Relaxed structures from a DFT study of interstitial Al in Si3N4 (P31c)

They can include metastable forms and reference structures, such as a clean host or a free molecule. Learned potentials proposed many of the starting structures, and made any amorphous part.

A periodic cell (AlN96Si72, charge -2, atomic moments summing to 0.5 μB), relaxed in r2SCAN:
169
Lattice="0 13.4278 0 11.6288 6.7139 0 -3.8763 6.7139 -11.2395" pbc="T T T"
Si 3.67 12.865 -11.229
Si 1.574 17.263 -11.237
Si 2.523 23.578 -11.226
Si 5.445 23.953 -11.222
N -2.591 8.837 -11.05
N 1.261 11.325 -11.032
N -2.454 13.426 -11.05
N 5.319 13.366 -11.032
N 1.22 15.577 -11.021
N -2.62 17.999 -11.034
N 5.122 17.999 -11.042
N 1.401 20.116 -11.035
N 5.049 22.274 -11.027
N -1.573 11.164 -9.796
N 6.651 15.92 -9.845
N 6.624 19.922 -9.813
N 2.676 9.342 -9.694
Si -1.554 12.889 -9.659
N 2.884 13.096 -9.699
Si 8.094 15.041 -9.668
N -1.155 16.036 -9.721
N 2.155 17.845 -9.701
N -1.03 19.805 -9.711
N 6.065 24.495 -9.689
Si 1.348 12.307 -9.596
Si 6.13 12.809 -9.588
N 7.762 13.345 -9.627
N 0.069 13.452 -9.632
Si 0.332 15.15 -9.588
Si -2.548 18.958 -9.588
Si 5.14 19.042 -9.636
Si 2.2 19.58 -9.587
N 3.817 20.163 -9.629
Si 4.152 21.848 -9.591
N 3.834 15.654 -8.784
N -0.102 9.033 -8.701
N 7.73 22.238 -8.697
Al 5.525 16.334 -8.454
Si -0.302 7.343 -8.437
Si 1.491 9.614 -8.429
Si -1.609 10.097 -8.359
Si 3.679 14.006 -8.441
Si -2.342 16.198 -8.439
Si 2.551 16.701 -8.438
Si 7.554 20.384 -8.364
Si 6.425 23.323 -8.431
N -2.559 8.585 -8.289
N -2.274 13.606 -8.288
N 1.233 11.318 -8.202
N 5.314 13.438 -8.211
N 1.228 15.573 -8.192
N -2.688 17.919 -8.227
N 4.984 18.103 -8.244
N 1.369 20.223 -8.228
N 5.073 22.255 -8.203
Si 7.87 17.97 -7.9
N -1.03 6.982 -6.876
N 2.15 9.046 -6.894
N 6.594 10.754 -6.897
N 2.869 13.739 -6.9
N -1.667 15.745 -6.877
N 2.708 17.532 -6.895
Si 2.21 7.317 -6.802
N -1.075 10.784 -6.795
Si 0.356 11.731 -6.775
Si 8.063 11.667 -6.803
N 0.047 13.43 -6.759
N 7.747 13.36 -6.772
Si -1.569 14.025 -6.791
Si 6.132 13.989 -6.778
Si 9.059 14.478 -6.796
Si 1.346 14.56 -6.794
N 6.094 15.688 -6.796
Si 4.17 18.472 -6.812
N 3.835 20.172 -6.764
N 6.695 20.514 -6.8
Si 5.159 21.283 -6.779
N 3.881 11.186 -5.93
N 0.01 17.896 -5.913
N 7.757 17.91 -5.929
Si -0.213 6.151 -5.621
Si 2.532 10.153 -5.622
Si 5.449 10.531 -5.623
Si 3.658 12.872 -5.628
Si 6.356 16.827 -5.586
Si -1.342 16.868 -5.623
Si 1.581 17.246 -5.627
Si 9.379 17.219 -5.581
Si 7.526 19.649 -5.581
N 1.419 6.695 -5.403
N 5.055 8.86 -5.386
N 1.28 11.328 -5.383
N 9 11.296 -5.403
N 5.303 13.372 -5.395
N 8.951 15.547 -5.419
N 1.229 15.56 -5.397
N 5.121 18.039 -5.41
N 9.195 20.11 -5.417
N -1.152 2.611 -4.095
N -1.029 6.4 -4.093
N 2.711 9.332 -4.084
N 6.07 11.102 -4.086
N 2.861 13.127 -4.088
N 2.201 17.828 -4.098
Si 2.252 6.134 -3.992
N 3.881 6.713 -3.967
Si 4.182 8.417 -3.968
Si 1.333 12.311 -3.97
Si 9.068 12.299 -3.99
Si 6.127 12.834 -3.979
N 0.006 13.424 -3.969
N 7.753 13.425 -3.976
Si 0.323 15.126 -3.986
Si 8.07 15.124 -3.977
N 6.618 16.078 -4.039
N 9.919 17.822 -4.046
Si 5.193 19.016 -3.977
Si 10.005 19.561 -3.975
N 6.739 19.817 -4.045
N 7.752 8.941 -3.127
N -0.003 8.954 -3.129
N 3.894 15.665 -3.126
Si -0.222 7.262 -2.827
Si 7.542 7.26 -2.782
Si 1.568 9.608 -2.816
Si 9.327 9.596 -2.828
Si 6.403 9.979 -2.81
Si 3.672 13.975 -2.816
Si 5.458 16.324 -2.783
Si 2.539 16.7 -2.827
Si 10.276 16.692 -2.782
N 1.424 6.739 -2.613
N 5.125 8.821 -2.586
N 1.205 11.293 -2.591
N 8.956 11.282 -2.61
N 5.311 13.447 -2.595
N 1.263 15.537 -2.61
N 9.001 15.53 -2.589
N 5.091 18.009 -2.587
N 9.186 20.161 -2.589
N 2.726 4.103 -1.31
N 6.734 7.022 -1.258
N 2.196 9.027 -1.298
N 9.952 9.025 -1.314
N 6.591 10.806 -1.285
N 2.858 13.709 -1.3
N 10.602 13.731 -1.306
N 6.061 15.733 -1.261
N 10.474 17.512 -1.259
Si 4.192 5.018 -1.165
N 3.879 6.719 -1.174
Si 2.245 7.296 -1.188
Si 10.014 7.296 -1.16
Si 5.199 7.838 -1.153
Si 0.319 11.723 -1.159
Si 8.073 11.709 -1.176
N 0.017 13.429 -1.172
N 7.754 13.412 -1.174
Si 6.124 13.996 -1.162
Si 1.343 14.547 -1.186
Si 9.069 14.537 -1.16
N 0.02 4.48 -0.314
N 3.877 11.18 -0.338
N 7.754 17.893 -0.317
Si 1.604 3.824 -0.013
Si 2.536 10.137 -0.006
Si 10.304 10.133 -0.015
Si 3.643 12.861 -0.003
Si 11.399 12.888 -0.011

A periodic cell (AlN96Si72, atomic moments summing to 0.5 μB), relaxed in r2SCAN:
169
Lattice="0 13.4278 0 11.6288 6.7139 0 -3.8763 6.7139 -11.2395" pbc="T T T"
Si -1.345 16.882 -11.213
Si 7.532 19.594 -11.207
N -2.675 8.854 -11.032
N 1.245 11.32 -11.038
N -2.465 13.427 -10.976
N 5.303 13.403 -11.028
N 1.206 15.565 -11.02
N -2.632 18.032 -11.023
N 5.124 18.032 -11.017
N 1.419 20.127 -11.024
N 5.075 22.282 -11.024
N 2.713 9.341 -9.734
N -1.684 11.114 -9.715
N 2.847 13.122 -9.719
N -1.156 16.057 -9.691
N 6.585 16.051 -9.708
N 2.187 17.829 -9.713
N -1.035 19.839 -9.723
N 6.715 19.833 -9.687
N 6.065 24.54 -9.712
Si 1.312 12.312 -9.616
Si -1.632 12.849 -9.578
Si 6.118 12.849 -9.599
N -0.004 13.433 -9.593
N 7.747 13.434 -9.595
Si 0.315 15.132 -9.595
Si 8.059 15.136 -9.61
Si -2.567 19.026 -9.6
Si 5.183 19.02 -9.587
Si 2.24 19.56 -9.605
N 3.867 20.145 -9.592
Si 4.182 21.847 -9.598
N 3.871 15.667 -8.752
N 0.003 8.945 -8.694
N 7.75 22.378 -8.738
Si 1.586 9.619 -8.451
Si -0.242 7.248 -8.435
Si -1.354 9.994 -8.435
Si 3.647 13.98 -8.44
Si -2.31 16.321 -8.424
Si 5.44 16.319 -8.43
Si 2.524 16.706 -8.434
Si 7.525 20.693 -8.418
Si 6.399 23.412 -8.43
N -2.64 8.838 -8.226
N 1.201 11.298 -8.233
N 5.288 13.449 -8.22
N -2.462 13.452 -8.198
N 1.248 15.546 -8.216
N -2.681 18.007 -8.22
N 5.074 18.005 -8.207
N 1.405 20.143 -8.217
N 5.124 22.246 -8.218
N -1.118 6.932 -6.954
N 2.313 9.041 -6.978
N 6.587 10.813 -6.903
N -1.179 10.857 -6.924
N 2.847 13.736 -6.907
N 6.05 15.741 -6.898
N -1.696 15.753 -6.891
N 2.709 17.518 -6.898
N 6.718 20.446 -6.889
Si 2.255 7.313 -6.839
Si 8.057 11.728 -6.794
Si 0.309 11.762 -6.816
N -0.012 13.449 -6.804
N 7.72 13.422 -6.792
Si -1.637 14.018 -6.784
Si 6.097 14.006 -6.788
Si 1.315 14.547 -6.8
Si 9.026 14.54 -6.818
Si 4.184 18.43 -6.774
N 3.86 20.13 -6.776
Si 5.186 21.265 -6.781
N 3.862 11.181 -5.918
N 0.02 17.916 -5.939
N 7.75 17.906 -5.944
Si -0.281 6.155 -5.639
Si 2.484 10.143 -5.611
Si 5.441 10.545 -5.624
Si 3.636 12.866 -5.623
Si -1.338 16.879 -5.621
Si 6.4 16.869 -5.623
Si 1.58 17.22 -5.609
Si 9.314 17.249 -5.649
Si 7.535 19.591 -5.619
N 1.278 6.953 -5.413
N 5.112 8.86 -5.407
N 9.006 11.325 -5.411
N 1.29 11.426 -5.448
N 5.282 13.401 -5.404
N 1.185 15.543 -5.418
N 8.904 15.562 -5.436
N 5.131 18.031 -5.401
N 9.18 20.116 -5.4
Si 0.27 8.764 -5.138
N -1.155 2.633 -4.087
N -1.039 6.385 -4.06
N 6.073 11.114 -4.091
N 2.854 13.139 -4.08
N 6.588 16.051 -4.088
N 2.181 17.765 -4.116
N 9.957 17.81 -4.107
N 6.765 19.818 -4.079
Al 2.256 6.155 -3.953
N 3.97 6.756 -3.976
Si 4.251 8.416 -3.971
N 2.787 9.368 -4.043
Si 1.326 12.336 -3.984
Si 9.048 12.298 -3.974
Si 6.111 12.845 -3.982
N -0.005 13.432 -3.97
N 7.741 13.427 -3.977
Si 0.311 15.133 -3.979
Si 8.049 15.126 -3.991
Si 5.212 19.038 -3.977
Si 10.003 19.56 -3.981
N 0.043 8.907 -3.191
N 7.764 8.953 -3.12
N 3.881 15.665 -3.114
Si 7.541 7.264 -2.808
Si 1.656 9.623 -2.765
Si 9.331 9.608 -2.809
Si 6.418 9.997 -2.804
Si 3.661 13.986 -2.806
Si 5.443 16.328 -2.814
Si 2.519 16.701 -2.832
Si 10.26 16.702 -2.816
Si -0.224 7.172 -2.733
N 5.146 8.85 -2.573
N 1.203 11.287 -2.61
N 8.953 11.292 -2.586
N 5.298 13.444 -2.592
N 1.248 15.529 -2.595
N 9.013 15.525 -2.611
N 5.093 18.012 -2.595
N 9.185 20.157 -2.592
N 1.378 6.725 -2.481
N 2.713 4.096 -1.289
N 6.728 7.021 -1.279
N 9.947 9.03 -1.278
N 6.597 10.816 -1.271
N 2.845 13.731 -1.281
N 6.072 15.744 -1.29
N 10.492 17.481 -1.286
Si 4.182 5.021 -1.184
N 3.87 6.724 -1.152
Si 10.004 7.295 -1.169
Si 5.195 7.838 -1.168
N 2.184 9.038 -1.237
Si 0.321 11.722 -1.172
Si 8.065 11.729 -1.159
N 0.001 13.418 -1.165
N 7.743 13.429 -1.164
N 10.575 13.741 -1.234
Si 6.115 14.011 -1.173
Si 1.316 14.547 -1.172
Si 9.047 14.553 -1.162
Si 2.232 7.291 -1.13
N -0.001 4.485 -0.305
N 3.879 11.194 -0.31
N 7.761 17.906 -0.329
Si 1.575 3.828 -0.011
Si 7.535 6.164 -0.008
Si 10.279 10.159 0.001
Si 5.449 10.535 -0.002
Si 3.655 12.882 -0.009
Si 6.401 16.878 -0.022
Si 9.326 17.249 0

A periodic cell (AlN96Si72, charge +2, atomic moments summing to 0.5 μB), relaxed in r2SCAN:
169
Lattice="0 13.4278 0 11.6288 6.7139 0 -3.8763 6.7139 -11.2395" pbc="T T T"
Si -1.355 16.868 -11.235
Si 7.533 19.581 -11.212
Si 5.44 23.967 -11.212
N -2.664 8.851 -11.022
N 1.245 11.313 -11.025
N -2.457 13.406 -11.018
N 5.301 13.403 -11.024
N 1.2 15.564 -11.025
N -2.628 18.032 -11.021
N 5.124 18.034 -11.025
N 1.418 20.12 -11.02
N 5.084 22.278 -11.008
N 2.712 9.332 -9.714
N -1.69 11.116 -9.715
N 2.849 13.122 -9.712
N -1.165 16.044 -9.709
N 6.592 16.05 -9.71
N 2.186 17.825 -9.712
N -1.029 19.837 -9.701
N 6.718 19.835 -9.698
N 6.064 24.545 -9.696
Si 1.318 12.31 -9.606
Si -1.629 12.85 -9.597
Si 6.121 12.852 -9.596
N -0.001 13.427 -9.595
N 7.753 13.431 -9.587
Si 0.312 15.129 -9.598
Si 8.058 15.132 -9.611
Si -2.563 19.021 -9.597
Si 5.188 19.018 -9.594
Si 2.246 19.555 -9.603
N 3.872 20.142 -9.589
Si 4.183 21.842 -9.587
N -0.002 8.959 -8.717
N 3.876 15.663 -8.74
N 7.748 22.381 -8.744
Si -0.207 7.271 -8.451
Si 1.58 9.614 -8.438
Si -1.355 10.002 -8.443
Si 3.652 13.975 -8.434
Si -2.31 16.315 -8.435
Si 5.445 16.317 -8.437
Si 2.523 16.696 -8.438
Si 7.528 20.695 -8.428
Si 6.399 23.413 -8.425
N -2.64 8.841 -8.211
N 1.21 11.295 -8.216
N -2.46 13.442 -8.214
N 5.297 13.449 -8.212
N 1.242 15.541 -8.212
N -2.661 18.01 -8.209
N 5.084 18.003 -8.21
N 1.418 20.153 -8.209
N 5.117 22.258 -8.206
N -1.014 7.048 -6.864
N 2.211 9.027 -6.912
N -1.171 10.835 -6.904
N 6.598 10.806 -6.891
N 2.848 13.726 -6.901
N -1.707 15.729 -6.899
N 6.071 15.74 -6.901
N 2.715 17.519 -6.903
N 6.719 20.45 -6.896
Si 2.257 7.293 -6.805
Si 0.325 11.744 -6.8
Si 8.065 11.719 -6.791
N -0.003 13.432 -6.785
N 7.744 13.43 -6.773
Si -1.636 13.997 -6.796
Si 6.104 14.007 -6.789
Si 1.32 14.544 -6.794
Si 9.032 14.542 -6.831
Si 4.185 18.437 -6.793
N 3.873 20.138 -6.776
Si 5.189 21.268 -6.784
N 0.013 17.84 -5.95
N 3.882 11.195 -5.929
N 7.721 17.896 -5.942
Si -0.213 6.052 -5.655
Si 2.54 10.161 -5.635
Si 5.452 10.54 -5.616
Si 3.656 12.882 -5.62
Si -1.362 16.832 -5.621
Si 6.362 16.872 -5.628
Si 1.6 17.207 -5.623
Si 9.296 17.339 -5.637
Si 7.514 19.598 -5.621
N 1.383 6.723 -5.397
N 5.077 8.853 -5.4
N 1.241 11.306 -5.406
N 9.03 11.334 -5.413
N 5.297 13.413 -5.399
N 1.225 15.538 -5.394
N 9.133 15.561 -5.36
N 5.102 18.027 -5.397
N 9.174 20.085 -5.413
Al -0.412 8.64 -5.137
N -1.159 2.609 -4.088
N -1.023 6.482 -4.131
N 2.699 9.321 -4.1
N 6.076 11.119 -4.09
N 2.849 13.115 -4.085
N 6.611 16.054 -4.104
N 2.178 17.826 -4.096
N 9.936 17.828 -4.081
N 6.719 19.837 -4.089
Si 2.248 6.125 -3.977
N 3.865 6.715 -3.975
Si 4.191 8.414 -3.978
Si 1.319 12.309 -3.983
Si 9.055 12.311 -3.986
Si 6.117 12.852 -3.977
N 0 13.423 -3.974
N 7.758 13.444 -3.984
Si 0.32 15.122 -3.974
Si 8.062 15.137 -3.952
Si 5.187 19.022 -3.974
Si 9.999 19.581 -3.972
N -0.043 8.929 -3.217
N 7.754 8.958 -3.129
N 3.881 15.666 -3.133
Si 7.527 7.27 -2.811
Si 1.595 9.619 -2.811
Si 9.326 9.605 -2.811
Si 6.399 9.988 -2.812
Si 3.656 13.978 -2.811
Si 5.451 16.318 -2.812
Si 2.53 16.699 -2.811
Si 10.22 16.744 -2.758
Si -0.217 7.196 -2.744
N 1.42 6.723 -2.586
N 5.116 8.832 -2.594
N 1.182 11.28 -2.603
N 8.982 11.307 -2.601
N 5.302 13.453 -2.593
N 1.249 15.542 -2.592
N 8.991 15.547 -2.572
N 5.087 18.005 -2.595
N 9.172 20.166 -2.593
N 2.716 4.099 -1.285
N 6.725 7.022 -1.281
N 2.14 9.023 -1.281
N 9.939 9.032 -1.28
N 6.596 10.809 -1.282
N 2.847 13.731 -1.279
N 10.597 13.74 -1.254
N 6.072 15.742 -1.285
N 10.482 17.508 -1.25
Si 4.191 5.012 -1.17
N 3.876 6.716 -1.168
Si 2.25 7.286 -1.155
Si 9.996 7.299 -1.165
Si 5.195 7.838 -1.167
Si 0.319 11.737 -1.159
Si 8.067 11.725 -1.169
N -0.002 13.431 -1.166
N 7.75 13.426 -1.166
Si 6.117 14.008 -1.165
Si 1.319 14.551 -1.168
Si 9.052 14.55 -1.141
N -0.002 4.477 -0.316
N 3.872 11.185 -0.318
N 7.756 17.904 -0.316
Si 1.572 3.824 -0.009
Si 7.531 6.166 -0.003
Si 10.275 10.157 -0.002
Si 5.448 10.535 -0.005
Si 3.653 12.873 -0.004
Si 6.401 16.871 -0.006

A periodic cell (AlN96Si72, charge +3), relaxed in r2SCAN:
169
Lattice="0 13.4278 0 11.6288 6.7139 0 -3.8763 6.7139 -11.2395" pbc="T T T"
Si 1.581 17.253 -11.237
N -2.643 8.807 -11.011
N 1.226 11.319 -11.019
N 5.298 13.363 -11.035
N -2.536 13.484 -10.995
N 1.204 15.568 -11.02
N -2.637 18.004 -11.013
N 5.175 18.062 -11.044
N 1.421 20.128 -11.018
N 5.254 22.274 -10.969
Al 7.098 21.735 -10.68
N 6.724 19.95 -9.775
N 2.725 9.347 -9.722
N -1.709 11.118 -9.722
N 2.842 13.124 -9.708
N -1.164 16.034 -9.726
N 6.596 16.035 -9.709
N 2.204 17.834 -9.711
N -1.026 19.826 -9.703
N 6.054 24.553 -9.696
Si 1.311 12.309 -9.592
Si -1.627 12.843 -9.59
Si 6.121 12.875 -9.588
N -0.014 13.431 -9.598
N 7.752 13.421 -9.593
Si 0.324 15.128 -9.596
Si 8.076 15.117 -9.59
Si -2.558 19.023 -9.601
Si 5.156 19.023 -9.61
Si 2.229 19.565 -9.593
N 3.873 20.162 -9.606
Si 4.157 21.855 -9.549
N 7.709 22.344 -8.949
N -0.001 8.953 -8.75
N 3.879 15.677 -8.751
Si -2.276 16.335 -8.456
Si -0.225 7.265 -8.425
Si 1.565 9.607 -8.425
Si -1.35 9.989 -8.427
Si 3.65 13.987 -8.43
Si 5.452 16.318 -8.429
Si 2.524 16.703 -8.43
Si 6.348 23.465 -8.396
Si 7.552 20.619 -8.341
N -2.63 8.832 -8.21
N 1.205 11.293 -8.214
N -2.455 13.429 -8.198
N 5.295 13.458 -8.211
N 1.242 15.547 -8.212
N -2.703 17.986 -8.229
N 5.117 18.029 -8.224
N 1.422 20.169 -8.208
N 5.127 22.255 -8.2
N -1.032 7.017 -6.891
N 2.197 9.029 -6.903
N -1.164 10.819 -6.903
N 6.618 10.772 -6.877
N 2.85 13.737 -6.901
N -1.76 15.738 -6.914
N 6.065 15.75 -6.899
N 2.721 17.527 -6.903
N 6.727 20.467 -6.87
Si 2.237 7.295 -6.779
Si 0.314 11.729 -6.786
Si 8.073 11.735 -6.781
N 0 13.435 -6.787
N 7.75 13.429 -6.787
Si -1.623 14.003 -6.767
Si 6.12 14.016 -6.784
Si 1.323 14.553 -6.785
Si 9.069 14.552 -6.787
Si 4.191 18.442 -6.788
N 3.874 20.143 -6.788
Si 5.174 21.268 -6.757
N 3.884 11.19 -5.938
N -0.006 17.901 -5.933
N 7.751 17.909 -5.934
Si -0.227 6.161 -5.614
Si 2.528 10.16 -5.625
Si 5.444 10.537 -5.595
Si 3.657 12.88 -5.625
Si -1.359 16.868 -5.622
Si 6.398 16.875 -5.622
Si 1.572 17.251 -5.624
Si 9.325 17.256 -5.626
Si 7.536 19.582 -5.582
N 1.415 6.696 -5.391
N 5.083 8.85 -5.387
N 1.246 11.314 -5.404
N 9.003 11.323 -5.403
N 5.303 13.402 -5.405
N 1.2 15.567 -5.406
N 8.965 15.568 -5.403
N 5.126 18.04 -5.407
N 9.172 20.124 -5.394
N -1.168 2.612 -4.097
N -1.031 6.413 -4.056
N 2.717 9.336 -4.089
N 6.069 11.115 -4.08
N 2.85 13.123 -4.095
N 6.591 16.053 -4.091
N 2.184 17.825 -4.089
N 9.937 17.834 -4.087
N 6.715 19.839 -4.077
Si 2.247 6.124 -3.98
N 3.869 6.715 -3.965
Si 4.184 8.414 -3.966
Si 1.32 12.315 -3.988
Si 9.063 12.307 -3.978
Si 6.12 12.85 -3.979
N -0.001 13.43 -3.975
N 7.753 13.432 -3.966
Si 0.312 15.131 -3.98
Si 8.051 15.132 -4.003
Si 5.186 19.02 -3.974
Si 10.002 19.568 -3.975
N 0.004 8.971 -3.129
N 7.746 8.951 -3.123
N 3.877 15.661 -3.115
Si -0.19 7.299 -2.841
Si 7.527 7.264 -2.806
Si 1.58 9.628 -2.825
Si 9.318 9.598 -2.822
Si 6.396 9.982 -2.808
Si 3.652 13.972 -2.816
Si 5.445 16.319 -2.818
Si 2.523 16.692 -2.82
Si 10.281 16.715 -2.829
N 1.413 6.721 -2.577
N 5.112 8.832 -2.581
N 1.212 11.302 -2.595
N 8.978 11.298 -2.586
N 5.297 13.445 -2.593
N 1.239 15.54 -2.589
N 8.991 15.557 -2.602
N 5.084 18.005 -2.59
N 9.166 20.146 -2.591
N 2.718 4.093 -1.284
N 6.714 7.016 -1.277
N 2.142 9.033 -1.266
N 9.918 9.008 -1.284
N 6.602 10.803 -1.272
N 2.846 13.718 -1.284
N 6.081 15.738 -1.282
Si 4.185 5.014 -1.175
Si 2.249 7.303 -1.179
Si 9.991 7.276 -1.178
Si 5.189 7.839 -1.163
Si 0.338 11.735 -1.171
Si 8.064 11.712 -1.178
N -0.007 13.419 -1.164
N 7.747 13.426 -1.155
N 10.669 13.884 -1.157
Si 6.098 14.004 -1.172
Si 1.319 14.533 -1.179
Si 8.994 14.564 -1.228
N 10.504 17.47 -1.246
N 3.86 6.717 -1.149
N 0.023 4.375 -0.354
N 3.888 11.196 -0.317
N 7.725 17.892 -0.326
Si 11.438 12.701 -0.052
Si 1.621 3.751 -0.006
Si 7.511 6.169 0
Si 10.261 10.097 -0.004
Si 2.55 10.169 -0.01
Si 3.656 12.883 0
Si 6.358 16.875 -0.011
Si 9.301 17.354 -0.006

A periodic cell (AlN48Si36, charge -1), relaxed in r2SCAN:
85
Lattice="3.8763 -6.7139 5.6197 -7.7525 0 5.6197 -3.8763 -6.7139 -5.6197" pbc="T T T"
N -3.886 -6.76 -4.004
N -2.559 -4.796 -2.671
N -2.715 -8.896 -2.616
N -6.33 -6.662 -2.601
N -1.684 -11.1 -1.299
N -5.059 -9.359 -1.283
N -8.79 -6.405 -1.29
N -1.034 -6.419 -1.294
Si -3.583 -8.456 -1.179
N -3.891 -6.758 -1.164
Si -5.504 -6.126 -1.162
Si -2.573 -5.643 -1.18
N -5.523 -4.417 -1.217
N -1.151 -2.616 -1.237
Si -1.333 -9.987 -0.018
Si -6.21 -9.583 -0.01
Si -8 -7.26 -0.012
Si -0.236 -7.236 -0.016
Si -5.291 -3.295 0.022
Si -2.283 -2.912 0.027
N -2.647 -8.856 0.204
N -6.363 -6.734 0.2
N -2.728 -4.569 0.181
N -1.094 -10.87 1.428
N -1.155 -6.889 1.408
N -5.609 -9.005 1.522
N -8.798 -7.029 1.52
Si 0.335 -11.779 1.576
Si -10.318 -7.863 1.64
Si -2.609 -7.806 1.595
Si -5.562 -7.275 1.635
N -3.941 -6.694 1.62
Si -3.598 -5.004 1.637
N -5.049 -4.036 1.561
N -1.73 -2.335 1.558
Si -1.64 -0.588 1.647
N -3.982 -11.211 2.424
N -0.033 -4.585 2.528
N -7.816 -4.407 2.507
Si -4.105 -12.854 2.814
Al -2.312 -10.575 2.755
Si -5.256 -10.154 2.779
Si -8.043 -6.094 2.786
Si 1.514 -3.884 2.793
Si -6.238 -3.796 2.817
Si -1.349 -3.507 2.817
Si -9.268 -3.383 2.82
Si -0.253 -6.393 2.857
N -6.57 -11.27 3.04
N -2.631 -8.754 3.02
N -6.379 -6.637 2.999
N 1.531 -6.642 2.997
N -2.683 -4.593 3.025
N -6.553 -2.105 3.034
Si 0.108 -8.768 3.318
N -5.036 -9.304 4.292
N -5.598 -4.381 4.334
Si -6.427 -12.285 4.433
Si -3.562 -8.382 4.412
N -1.063 -6.295 4.442
Si -5.545 -6.11 4.425
N -3.916 -6.685 4.451
Si 2.277 -6.103 4.457
Si -2.611 -5.552 4.463
Si -7.436 -1.685 4.454
N -7.739 -8.93 5.323
N -0.018 -8.9 5.255
N -3.904 -2.228 5.286
Si -6.154 -9.59 5.587
Si -5.242 -3.274 5.611
Si -0.246 -7.166 5.667
N -6.475 -11.285 5.815
N -2.643 -8.804 5.822
N -6.345 -6.701 5.824
N 1.425 -6.737 5.827
N -2.724 -4.539 5.841
N -6.515 -2.121 5.83
N -5.467 -8.981 7.068
N -5.073 -4.097 7.139
Si -5.454 -7.253 7.202
N -1.014 -7.061 7.193
N -3.838 -6.68 7.239
Si -2.564 -7.832 7.26
Si -3.589 -4.978 7.266
N -3.859 -6.697 10.088
